Relaxed structures: BaZrO3

In BaZrO3, a fraction x of the Zr atoms was replaced by Ti. Every composition used one cell of 10 atoms with 2 of these sites, and the atoms and the lattice relaxed.

Ba2ZrTiO6 (Fm-3m), relaxed in optB88-vdW (SIESTA):
{"group": "Fm-3m", "cell": {"a": 8.23}, "sites": [["Ba", "8c", 0.25, 0.25, 0.25], ["O", "24e", 0, 0, 0.2572], ["Ti", "4b", 0, 0, 0.5], ["Zr", "4a", 0, 0, 0]]}
